Relaxed structures: CoPt3

Biaxial strain was applied to CoPt3 in the (001) plane. Positive strain is tensile. The atoms and the rest of the lattice relaxed, so that the only stress is the imposed one.

CoPt3 (Pm-3m), -3% biaxial strain in the (001) plane, spin-polarized, relaxed in r2SCAN:
{"group": "P4/mmm", "cell": {"a": 3.754, "c": 4.003}, "sites": [["Co", "1a", 0, 0, 0], ["Pt", "1c", 0.5, 0.5, 0], ["Pt", "2e", 0, 0.5, 0.5]]}

CoPt3 (Pm-3m), -3% biaxial strain in the (001) plane, spin-polarized, relaxed in PBEsol:
{"group": "P4/mmm", "cell": {"a": 3.716, "c": 3.963}, "sites": [["Co", "1a", 0, 0, 0], ["Pt", "1c", 0.5, 0.5, 0], ["Pt", "2e", 0, 0.5, 0.5]]}

CoPt3 (Pm-3m), -3% biaxial strain in the (001) plane, spin-polarized, relaxed in HSE06:
{"group": "P4/mmm", "cell": {"a": 3.766, "c": 4.026}, "sites": [["Co", "1a", 0, 0, 0], ["Pt", "1c", 0.5, 0.5, 0], ["Pt", "2e", 0, 0.5, 0.5]]}

CoPt3 (Pm-3m), -1.5% biaxial strain in the (001) plane, spin-polarized, relaxed in r2SCAN:
{"group": "P4/mmm", "cell": {"a": 3.812, "c": 3.936}, "sites": [["Co", "1a", 0, 0, 0], ["Pt", "1c", 0.5, 0.5, 0], ["Pt", "2e", 0, 0.5, 0.5]]}

CoPt3 (Pm-3m), -1.5% biaxial strain in the (001) plane, spin-polarized, relaxed in PBEsol:
{"group": "P4/mmm", "cell": {"a": 3.774, "c": 3.897}, "sites": [["Co", "1a", 0, 0, 0], ["Pt", "1c", 0.5, 0.5, 0], ["Pt", "2e", 0, 0.5, 0.5]]}

CoPt3 (Pm-3m), -1.5% biaxial strain in the (001) plane, spin-polarized, relaxed in HSE06:
{"group": "P4/mmm", "cell": {"a": 3.824, "c": 3.959}, "sites": [["Co", "1a", 0, 0, 0], ["Pt", "1c", 0.5, 0.5, 0], ["Pt", "2e", 0, 0.5, 0.5]]}

CoPt3 (Pm-3m), +1.5% biaxial strain in the (001) plane, spin-polarized, relaxed in r2SCAN:
{"group": "P4/mmm", "cell": {"a": 3.928, "c": 3.805}, "sites": [["Co", "1a", 0, 0, 0], ["Pt", "1c", 0.5, 0.5, 0], ["Pt", "2e", 0, 0.5, 0.5]]}

CoPt3 (Pm-3m), +1.5% biaxial strain in the (001) plane, spin-polarized, relaxed in PBEsol:
{"group": "P4/mmm", "cell": {"a": 3.889, "c": 3.766}, "sites": [["Co", "1a", 0, 0, 0], ["Pt", "1c", 0.5, 0.5, 0], ["Pt", "2e", 0, 0.5, 0.5]]}

CoPt3 (Pm-3m), +1.5% biaxial strain in the (001) plane, spin-polarized, relaxed in HSE06:
{"group": "P4/mmm", "cell": {"a": 3.94, "c": 3.806}, "sites": [["Co", "1a", 0, 0, 0], ["Pt", "1c", 0.5, 0.5, 0], ["Pt", "2e", 0, 0.5, 0.5]]}

CoPt3 (Pm-3m), +3% biaxial strain in the (001) plane, spin-polarized, relaxed in r2SCAN:
{"group": "P4/mmm", "cell": {"a": 3.987, "c": 3.738}, "sites": [["Co", "1a", 0, 0, 0], ["Pt", "1c", 0.5, 0.5, 0], ["Pt", "2e", 0, 0.5, 0.5]]}

CoPt3 (Pm-3m), +3% biaxial strain in the (001) plane, spin-polarized, relaxed in PBEsol:
{"group": "P4/mmm", "cell": {"a": 3.946, "c": 3.699}, "sites": [["Co", "1a", 0, 0, 0], ["Pt", "1c", 0.5, 0.5, 0], ["Pt", "2e", 0, 0.5, 0.5]]}

CoPt3 (Pm-3m), +3% biaxial strain in the (001) plane, spin-polarized, relaxed in HSE06:
{"group": "P4/mmm", "cell": {"a": 3.998, "c": 3.737}, "sites": [["Co", "1a", 0, 0, 0], ["Pt", "1c", 0.5, 0.5, 0], ["Pt", "2e", 0, 0.5, 0.5]]}

CoPt3 (Pm-3m), +3% biaxial strain in the (001) plane, other dimensions held, spin-polarized, relaxed in r2SCAN:
{"group": "P4/mmm", "cell": {"a": 3.987, "c": 3.87}, "sites": [["Co", "1a", 0, 0, 0], ["Pt", "1c", 0.5, 0.5, 0], ["Pt", "2e", 0, 0.5, 0.5]]}

CoPt3 (Pm-3m), +3% biaxial strain in the (001) plane, other dimensions held, spin-polarized, relaxed in PBEsol:
{"group": "P4/mmm", "cell": {"a": 3.946, "c": 3.831}, "sites": [["Co", "1a", 0, 0, 0], ["Pt", "1c", 0.5, 0.5, 0], ["Pt", "2e", 0, 0.5, 0.5]]}

CoPt3 (Pm-3m), +3% biaxial strain in the (001) plane, other dimensions held, spin-polarized, relaxed in HSE06:
{"group": "P4/mmm", "cell": {"a": 3.998, "c": 3.882}, "sites": [["Co", "1a", 0, 0, 0], ["Pt", "1c", 0.5, 0.5, 0], ["Pt", "2e", 0, 0.5, 0.5]]}
